Relaxed structures: NaTl2MnCl6

One point defect at a time was put into NaTl2MnCl6: Cl vacancy (next to 1 Mn); Tl interstitial. The perfect cell has 30 atoms. Its lattice was held, and the atoms relaxed.

NaTl2MnCl6 (I4/m), spin-polarized, relaxed in r2SCAN+rVV10:
{"group": "I4/m", "cell": {"a": 6.849, "c": 10.658}, "sites": [["Cl", "4e", 0, 0, 0.2553], ["Cl", "8h", 0.1732, 0.2848, 0.5], ["Mn", "2b", 0, 0, 0.5], ["Na", "2a", 0, 0, 0], ["Tl", "4d", 0, 0.5, 0.25]]}

A neutral Cl vacancy (next to 1 Mn) in NaTl2MnCl6 (I4/m), 30-atom cell, spin-polarized, relaxed in r2SCAN:
29
Lattice="6.9197 0 0 0 6.9197 0 -3.4598 3.4598 16.1539" pbc="T T T"
Cl 4.204 1.123 0
Mn 3.528 3.418 0
Cl 5.638 4.455 0
Cl 1.986 5.222 0
Na 6.691 6.892 0
Cl 3.279 3.257 2.542
Tl 3.263 6.765 2.662
Cl 0.092 7.158 2.713
Tl 0.025 3.554 2.759
Na 3.522 3.498 5.343
Cl 1.283 5.041 5.321
Cl 5.047 5.763 5.306
Mn 0.063 6.991 5.403
Cl 2.014 1.256 5.452
Cl -1.137 2.022 5.453
Cl 0.04 6.915 8.017
Tl 0.165 3.523 8.088
Cl 3.5 3.455 8.136
Tl 3.625 6.983 8.066
Cl -1.446 4.716 10.701
Cl 2.323 5.482 10.701
Mn 3.523 3.531 10.751
Na 0.063 6.958 10.811
Cl -2.177 8.501 10.833
Cl 1.587 9.223 10.848
Cl 3.552 3.698 13.441
Tl 3.485 7.014 13.395
Tl -0.197 3.305 13.492
Cl -0.18 6.717 13.612

A neutral Cl vacancy (next to 1 Mn) in NaTl2MnCl6 (I4/m), 30-atom cell, spin-polarized, relaxed in PBEsol:
29
Lattice="6.8193 0 0 0 6.8193 0 -3.4096 3.4096 16.0583" pbc="T T T"
Cl 4.022 1.087 0
Mn 3.433 3.324 0
Cl 5.553 4.282 0
Cl 1.986 5.108 0
Na 6.534 6.776 0
Cl 3.187 3.179 2.399
Tl 3.133 6.652 2.707
Cl 0.087 7.119 2.675
Tl -0.024 3.448 2.793
Cl 1.268 4.939 5.21
Cl 4.948 5.727 5.234
Cl 2.066 1.224 5.385
Na 3.499 3.472 5.367
Mn 0.085 6.904 5.375
Cl -1.059 2.064 5.451
Cl 0.079 6.785 7.913
Tl 3.64 6.946 8.001
Cl 3.489 3.375 8.145
Tl 0.23 3.537 8.058
Cl 2.35 5.473 10.607
Mn 3.495 3.494 10.683
Cl -1.344 4.634 10.673
Na 0.089 6.881 10.691
Cl 1.538 2.317 10.824
Cl -2.142 8.349 10.848
Tl 3.386 6.857 13.265
Tl -0.277 3.242 13.352
Cl 3.497 3.709 13.384
Cl -0.223 6.589 13.66

A neutral Cl vacancy (next to 1 Mn) in NaTl2MnCl6 (I4/m), 30-atom cell, spin-polarized, relaxed in r2SCAN+rVV10:
29
Lattice="6.8495 0 0 0 6.8495 0 -3.4247 3.4247 15.9865" pbc="T T T"
Na 6.658 0.037 0
Cl 4.175 1.108 0
Mn 3.473 3.381 0
Cl 5.541 4.482 0
Cl 1.932 5.17 0
Cl 3.253 3.218 2.526
Tl 3.268 6.669 2.648
Tl 0.002 3.549 2.718
Cl 0.075 7.065 2.688
Na 3.488 3.458 5.29
Cl 1.279 4.967 5.267
Cl 4.984 5.687 5.268
Mn 0.067 6.915 5.343
Cl 2.017 1.241 5.382
Cl -1.129 2.013 5.386
Cl 0.057 6.854 7.94
Cl 3.482 3.43 8.047
Tl 0.137 3.475 8
Tl 3.562 6.9 7.986
Mn 3.491 3.49 10.643
Cl -1.408 4.666 10.605
Cl 2.296 5.437 10.601
Na 0.063 6.882 10.697
Cl -2.146 8.391 10.719
Cl 1.56 9.111 10.718
Tl -0.156 3.245 13.339
Cl 3.5 3.64 13.298
Tl 3.427 6.974 13.269
Cl -0.172 6.643 13.461

A neutral Tl interstitial in NaTl2MnCl6 (I4/m), 30-atom cell, spin-polarized, relaxed in r2SCAN:
31
Lattice="6.9197 0 0 0 6.9197 0 -3.4598 3.4598 16.1539" pbc="T T T"
Cl 2.464 5.616 0.05
Cl 1.773 2.435 0.191
Tl 3.885 0.858 2.315
Cl 4.313 3.667 2.309
Cl -0.29 6.95 2.493
Tl 0.166 2.91 3.142
Tl 2.15 5.475 3.315
Cl 1.806 7.962 5.229
Cl 5.429 1.932 5.367
Cl 4.55 5.552 5.373
Na 3.233 3.251 5.718
Mn -0.312 6.766 5.751
Cl 0.933 4.636 5.853
Tl 3.225 6.672 8.003
Cl -0.252 6.891 8.161
Tl -0.326 3.173 8.258
Cl 3.313 3.423 8.304
Cl -2.27 8.394 10.694
Mn 3.418 3.396 10.827
Cl -1.59 4.677 10.758
Na -0.041 6.863 10.814
Cl 2.137 5.302 10.891
Cl 1.511 9.046 10.92
Tl 3.566 6.813 13.323
Cl 3.68 3.429 13.365
Tl 0.016 3.46 13.371
Cl -0.241 7.045 13.453
Cl 2.057 8.363 15.585
Cl 1.459 5.177 15.721
Mn 0.208 7.128 15.92
Na -3.257 3.611 16.016

A neutral Tl interstitial in NaTl2MnCl6 (I4/m), 30-atom cell, spin-polarized, relaxed in PBEsol:
31
Lattice="6.8193 0 0 0 6.8193 0 -3.4096 3.4096 16.0583" pbc="T T T"
Cl 2.497 5.622 0.089
Cl 1.736 2.483 0.248
Tl 3.793 0.916 2.272
Cl 4.352 3.674 2.272
Cl -0.321 6.823 2.495
Tl 0.216 2.808 3.125
Tl 2.127 5.387 3.26
Cl 1.733 7.779 5.237
Cl 5.348 1.859 5.325
Cl 4.458 5.478 5.337
Na 3.15 3.175 5.697
Mn -0.343 6.635 5.71
Cl 0.847 4.559 5.792
Tl 3.18 6.555 8.008
Cl -0.321 6.747 8.083
Tl -0.367 3.093 8.228
Cl 3.298 3.427 8.263
Cl 4.527 8.204 10.594
Cl -1.492 4.536 10.721
Mn 3.381 3.343 10.775
Cl 2.173 5.285 10.82
Na -0.035 6.762 10.762
Cl 1.439 8.978 10.812
Tl 3.533 6.684 13.243
Tl 0.053 3.381 13.309
Cl 3.627 3.353 13.256
Cl -0.263 6.979 13.404
Cl 2.069 8.256 15.423
Cl 1.419 5.099 15.63
Mn 0.228 7.067 15.827
Na -3.186 3.595 15.924

A neutral Tl interstitial in NaTl2MnCl6 (I4/m), 30-atom cell, spin-polarized, relaxed in r2SCAN+rVV10:
31
Lattice="6.8495 0 0 0 6.8495 0 -3.4247 3.4247 15.9865" pbc="T T T"
Cl 2.471 5.611 0.042
Cl 1.743 2.427 0.19
Cl 4.33 3.682 2.292
Tl 3.79 0.91 2.351
Cl -0.353 6.809 2.536
Tl 0.204 2.844 3.068
Tl 2.128 5.396 3.234
Cl 1.784 7.877 5.194
Cl 5.356 1.928 5.298
Cl 4.447 5.514 5.332
Na 3.173 3.232 5.639
Mn -0.335 6.69 5.627
Cl 0.872 4.567 5.747
Tl 3.186 6.664 7.963
Cl -0.252 6.8 8.047
Tl -0.293 3.13 8.176
Cl 3.241 3.35 8.205
Cl -1.576 4.638 10.622
Cl -2.231 8.29 10.583
Mn 3.381 3.351 10.715
Na -0.044 6.787 10.682
Cl 2.092 5.244 10.773
Cl 1.491 8.926 10.825
Cl 3.662 3.404 13.236
Tl 0.045 3.47 13.24
Tl 3.537 6.717 13.189
Cl -0.204 6.952 13.31
Cl 2.095 8.287 15.415
Cl 1.473 5.102 15.601
Mn 0.235 7.069 15.755
Na -3.208 3.577 15.895
